Fe3RuPt4 (I4/mmm)

This crystal was modelled from FePt (P4/mmm) by replacing 25% of the Fe by Ru in an ordered pattern.

Method
PBEsol: plane-wave DFT, gave the structure
HSE06: hybrid DFT, relaxed for itself
MACE-MPA-0: machine-learned potential, relaxed for itself
r2SCAN: meta-GGA DFT, relaxed for itself

Computing times, on virtual CPUs of a shared AMD EPYC server
Method | k-points | One run
PBEsol | 9×9×9 | 1.9 min on 1 CPU
r2SCAN | 9×9×9 | 1.7 min on 1 CPU
HSE06 | 7×7×7 | 67 s on 12 CPUs
MACE-MPA-0 | n/a | under 1 s on 1 CPU
PBEsol+DMFT (w2dynamics) | 10×10×10 | not given
One run is the wall time to compute the 8-atom cell from scratch, at fixed geometry with those k-points, plus any analysis of its bands, orbitals and charges, which differs between methods. DMFT's k-points and times are for primitive cells, which can have fewer atoms, and one run covers its bands and all the iterations of its loop.

A machine-learned potential finds that this structure, once disturbed, distorts and gains at least 7 meV per atom. HSE06 tends to make a metal's bands too wide and its moments too large, so a GGA is often nearer to measurement. The density of states is a broadened average over interpolated bands, and can be 20% or more from the value at the Fermi level itself. Bulk Fe3RuPt4 was computed with parallel spins. At its relaxed geometry under PBEsol, the lower of two antiparallel starts ends about 40 meV per magnetic atom lower, so the moment, gap and stability given are not the ground state's.

Structure
The crystal is tetragonal, I4/mmm (No. 139), with a = 5.356 Å, c = 7.621 Å. Its sites are Ru 2a (0, 0, 0); Fe 4c (0, 1/2, 0), 2b (0, 0, 1/2); Pt 8f (1/4, 1/4, 1/4).

Stability
At 0 K, PBEsol finds no imaginary vibration at the zone centre.

Properties
Property | PBEsol | HSE06 | MACE-MPA-0 | r2SCAN
Formation energy (eV/atom) | −0.123 | −0.416 | −0.142 | −0.246
Spin moment per atom (μB) | 1.31 | 1.59 | n/a | 1.47
Volume per atom (Å³) | 13.67 | 14.29 | 14.30 | 14.10
Bulk modulus (GPa) | 251 | n/a | 235 | 235
Density of states within 0.4 eV of E_F (states/eV per atom) | 0.90 | 0.45 | n/a | 0.60
Shear modulus (GPa) | 126 | n/a | 110 | 111

It has no band gap in PBEsol, and the states at the Fermi level are mainly Fe d, Pt d and Ru d. It has none in HSE06 either. Dynamical mean-field theory (PBEsol+DMFT in w2dynamics; U = 6.6 eV and J = 0.82 eV on Fe d; U = 4.7 eV and J = 0.62 eV on Ru d) describes the paramagnet at 600 K. Such results depend on U and J. The paramagnet is a bad metal, in which d electrons of Fe scatter too strongly to form quasiparticles, so it has no mass enhancement. It has unscreened d moments of up to 2.7 μB.